Relaxed structures: HfZrCoNi

Superlattices of HfZrCoNi and HfZrFeNi were built with (100) interfaces. Each has n planes of Co and then n of Fe, and n was varied. Indices refer to the conventional cell of the ordered crystal (Amm2). Each stands free: its atoms and lattice relaxed, so the two kinds of layer share one in-plane lattice. The two pure crystals are given unstrained, in the same structure.

HfZrCoNi (Amm2), relaxed in PBEsol:
{"group": "Amm2", "cell": {"a": 4.02, "b": 3.228, "c": 9.669}, "sites": [["Co", "2a", 0, 0, 0.7265], ["Hf", "2a", 0, 0, 0.9997], ["Ni", "2b", 0.5, 0, 0.5574], ["Zr", "2b", 0.5, 0, 0.2805]]}

HfZrCoNi (Amm2), relaxed in r2SCAN+rVV10:
{"group": "Amm2", "cell": {"a": 4.057, "b": 3.191, "c": 9.786}, "sites": [["Co", "2a", 0, 0, 0.7268], ["Hf", "2a", 0, 0, 0.0006], ["Ni", "2b", 0.5, 0, 0.5566], ["Zr", "2b", 0.5, 0, 0.2801]]}

Hf2Zr2FeCoNi2 (Amm2), 1 + 1 superlattice, relaxed in PBEsol:
{"group": "Amm2", "cell": {"a": 8.147, "b": 3.21, "c": 9.59}, "sites": [["Co", "2b", 0.5, 0, 0.7253], ["Fe", "2a", 0, 0, 0.7259], ["Hf", "2a", 0, 0, 0.9995], ["Hf", "2b", 0.5, 0, 0.9993], ["Ni", "4c", 0.2519, 0, 0.5582], ["Zr", "4c", 0.2486, 0, 0.2809]]}

Hf2Zr2FeCoNi2 (Amm2), 1 + 1 superlattice, relaxed in r2SCAN+rVV10:
{"group": "Amm2", "cell": {"a": 8.236, "b": 3.184, "c": 9.663}, "sites": [["Co", "2b", 0.5, 0, 0.7255], ["Fe", "2a", 0, 0, 0.7267], ["Hf", "2a", 0, 0, 0.0007], ["Hf", "2b", 0.5, 0, 0.9996], ["Ni", "4c", 0.2523, 0, 0.5571], ["Zr", "4c", 0.2485, 0, 0.2807]]}

Hf2Zr2FeCoNi2 (Amm2), 2 + 2 superlattice, relaxed in r2SCAN:
{"group": "Amm2", "cell": {"a": 16.478, "b": 3.213, "c": 9.673}, "sites": [["Co", "4c", 0.1241, 0, 0.7252], ["Fe", "4c", 0.3743, 0, 0.7256], ["Hf", "4c", 0.1245, 0, 0.9997], ["Hf", "4c", 0.3743, 0, 0.0006], ["Ni", "2a", 0, 0, 0.5562], ["Ni", "2b", 0.5, 0, 0.5594], ["Ni", "4c", 0.2481, 0, 0.5577], ["Zr", "2a", 0, 0, 0.2792], ["Zr", "2b", 0.5, 0, 0.2823], ["Zr", "4c", 0.2506, 0, 0.2808]]}

Hf2Zr2FeCoNi2 (Amm2), 2 + 2 superlattice, relaxed in PBEsol:
{"group": "Amm2", "cell": {"a": 16.281, "b": 3.221, "c": 9.569}, "sites": [["Co", "4c", 0.1243, 0, 0.7249], ["Fe", "4c", 0.3744, 0, 0.7255], ["Hf", "4c", 0.1248, 0, 0.9991], ["Hf", "4c", 0.3747, 0, 0.9993], ["Ni", "2a", 0, 0, 0.5566], ["Ni", "2b", 0.5, 0, 0.5608], ["Ni", "4c", 0.2486, 0, 0.5585], ["Zr", "2a", 0, 0, 0.2796], ["Zr", "2b", 0.5, 0, 0.2827], ["Zr", "4c", 0.2508, 0, 0.2812]]}

Hf2Zr2FeCoNi2 (Amm2), 2 + 2 superlattice, relaxed in r2SCAN+rVV10:
{"group": "Amm2", "cell": {"a": 16.429, "b": 3.197, "c": 9.653}, "sites": [["Co", "4c", 0.1242, 0, 0.7255], ["Fe", "4c", 0.3743, 0, 0.7258], ["Hf", "4c", 0.1245, 0, 0.9996], ["Hf", "4c", 0.3743, 0, 0.0005], ["Ni", "2a", 0, 0, 0.5561], ["Ni", "2b", 0.5, 0, 0.5589], ["Ni", "4c", 0.2481, 0, 0.5574], ["Zr", "2a", 0, 0, 0.2795], ["Zr", "2b", 0.5, 0, 0.2824], ["Zr", "4c", 0.2505, 0, 0.2809]]}

HfZrFeNi (Amm2), relaxed in PBEsol:
{"group": "Amm2", "cell": {"a": 4.099, "b": 3.213, "c": 9.518}, "sites": [["Fe", "2a", 0, 0, 0.7249], ["Hf", "2a", 0, 0, 0.9984], ["Ni", "2b", 0.5, 0, 0.5592], ["Zr", "2b", 0.5, 0, 0.2816]]}

HfZrFeNi (Amm2), relaxed in r2SCAN+rVV10:
{"group": "Amm2", "cell": {"a": 4.17, "b": 3.191, "c": 9.525}, "sites": [["Fe", "2a", 0, 0, 0.7252], ["Hf", "2a", 0, 0, 0.9995], ["Ni", "2b", 0.5, 0, 0.558], ["Zr", "2b", 0.5, 0, 0.2814]]}
